Crystal record: ZnReF6 (R-3)

The starting structure is a calculated one, made by putting other elements into a structure from the Materials Project or the Crystallography Open Database and relaxing it with the learned potential PET-OMat.

The geometry is from r2SCAN (our DFT code, 500 eV cutoff) under symmetry constraints. Values from the hybrid HSE06 (our DFT code) and PBEsol (our DFT code) follow a separate relaxation.

Computing times, on virtual CPUs of a shared AMD EPYC server
Method | k-points | One run
r2SCAN (our DFT code) | 6×6×6 | 48 s on 1 CPU
r2SCAN (VASP) | 6×6×6 | not given
PBEsol (our DFT code) | 6×6×6 | 36 s on 1 CPU
r2SCAN (our DFT code, second run) | 6×6×6 | 38 s on 1 CPU
HSE06 (our DFT code) | 4×4×4 | 41 s on 2 CPUs
HISS (our DFT code) | 3×3×3 | 48 s on 1 CPU
One run is the wall time to compute the 8-atom cell from scratch, at fixed geometry with those k-points, plus any analysis of its bands, orbitals and charges, which differs between methods. Semilocal runs correct the energies, forces and stresses of HSE06 (our DFT code) and HISS (our DFT code) for a coarse k-mesh, and a single run's time leaves them out.

Spin-orbit coupling is left out of the properties listed below, though the crystal holds Re. Bulk ZnReF6 was computed with parallel spins. At its relaxed geometry under PBEsol, the lower of two antiparallel starts ends within 15 meV per magnetic atom, so the true order is left open.

The crystal is trigonal (R-3). Its primitive cell in POSCAR format:
ZnReF6
1.0
2.5402 1.4666 4.6403
-2.5402 1.4666 4.6403
0 -2.9332 4.6403
F Zn Re
6 1 1
Direct
0.1202 0.3881 0.7454
0.8798 0.6119 0.2546
0.3881 0.7454 0.1202
0.6119 0.2546 0.8798
0.7454 0.1202 0.3881
0.2546 0.8798 0.6119
0 0 0
0.5 0.5 0.5

At 0 K, PBEsol finds no imaginary vibration at the zone centre, though the machine-learned potential SevenNet-l3i5 finds almost no stiffness against one strain.

Property | Method and value
Band gap (eV) | r2SCAN gives 2.43, HSE06 gives 3.95, PBEsol gives 1.40
Formation energy (eV/atom) | r2SCAN gives −2.425, HSE06 gives −2.358, PBEsol gives −2.099
Spin moment per atom (μB) | r2SCAN gives 0.38, HSE06 gives 0.38, PBEsol gives 0.38
Volume per atom (Å³) | r2SCAN gives 12.97, HSE06 gives 14.11, PBEsol gives 13.34

In r2SCAN the valence edge is mainly Re d and F p; the conduction edge is mainly Re d. The hybrid HISS in our DFT code disagrees on the band gap, giving 5.08 eV.